Relaxed structures: HfZrTiGeO8

One point defect at a time was put into HfZrTiGeO8: O interstitial; H interstitial; Li interstitial. The perfect cell has 24 atoms. Its lattice was held, and the atoms relaxed.

A neutral O interstitial in HfZrTiGeO8 (I-4), 24-atom cell, relaxed in PBEsol (VASP):
25
Lattice="-5.2052 -3.4641 0 5.2052 -3.4641 0 0 0 6.9282" pbc="T T T"
Ge -5.117 -3.515 0.004
Hf -0.001 -3.52 0.067
O -1.695 -2.132 0.146
O 0.803 -1.634 0.424
O 1.707 -3.675 1.429
O 4.283 -3.34 1.471
Ti -2.546 -1.754 1.736
Zr 2.583 -1.77 1.752
O -3.552 -3.311 1.916
O -0.931 -3.716 1.997
O 0.888 -1.986 3.263
O -1.675 -1.432 3.338
Hf -0.013 -0.046 3.32
O -1.652 -5.686 3.536
Ge 0.009 -3.497 3.494
O 0.88 -5.016 3.724
O -3.226 -3.561 4.181
O -0.849 -3.304 5.041
Ti 2.878 -1.976 5.234
Zr -2.569 -1.801 5.22
O 4.35 -3.668 5.398
O -3.391 -3.892 5.587
O 1.774 -3.351 5.587
O 0.878 -5.399 6.656
O -1.624 -4.959 6.882

A neutral H interstitial in HfZrTiGeO8 (I-4), 24-atom cell, spin-polarized, relaxed in PBEsol (VASP):
25
Lattice="-5.2052 -3.4641 0 5.2052 -3.4641 0 0 0 6.9282" pbc="T T T"
O -1.629 -2.104 0.023
O 0.962 -1.51 0.135
O 1.622 -3.541 1.547
O 4.313 -3.228 1.472
Zr -2.531 -5.118 1.703
Ti -2.518 -1.735 1.658
O -0.887 -3.602 1.874
O -3.466 -3.313 2.037
Ge 0.332 -3.426 3.136
O 1.007 -1.832 3.322
O -1.661 -1.29 3.281
Hf 0.017 -6.861 3.454
O -1.666 -5.438 3.647
O 0.951 -4.981 3.66
H -1.156 -4.186 4.437
O -0.741 -3.293 4.738
O -3.467 -3.502 4.828
Zr -2.54 -1.691 5.123
Ti 2.394 -1.73 5.233
O 4.392 -3.71 5.374
O 1.717 -3.405 5.61
O -1.663 -4.787 6.706
O 0.947 -5.393 6.764
Hf 0.02 -3.484 6.865
Ge -5.159 -3.444 6.903

A neutral Li interstitial in HfZrTiGeO8 (I-4), 24-atom cell, spin-polarized, relaxed in PBEsol (VASP):
25
Lattice="-5.2052 -3.4641 0 5.2052 -3.4641 0 0 0 6.9282" pbc="T T T"
O -1.756 -2.166 0.024
O 0.822 -1.535 0.135
O 1.697 -3.638 1.266
O 4.253 -3.374 1.49
Ti -2.559 -1.718 1.715
Zr 2.636 -1.856 1.754
O -0.851 -3.732 1.874
O -3.447 -3.407 1.975
O 1.003 -2.04 3.251
O -1.561 -1.457 3.278
Hf -5.096 -3.533 3.395
Ge 0.02 -3.533 3.395
O -1.561 -5.609 3.511
O 1.003 -5.026 3.539
O -3.447 -3.659 4.815
O -0.851 -3.335 4.916
Zr -2.569 -1.747 5.036
Ti 2.647 -1.885 5.074
O 4.253 -3.693 5.3
O 1.697 -3.429 5.524
O 0.822 -5.531 6.654
O -1.756 -4.901 6.766
Li -3.039 -3.533 6.859
Hf 0.009 -3.533 6.859
Ge 5.026 -3.533 6.859
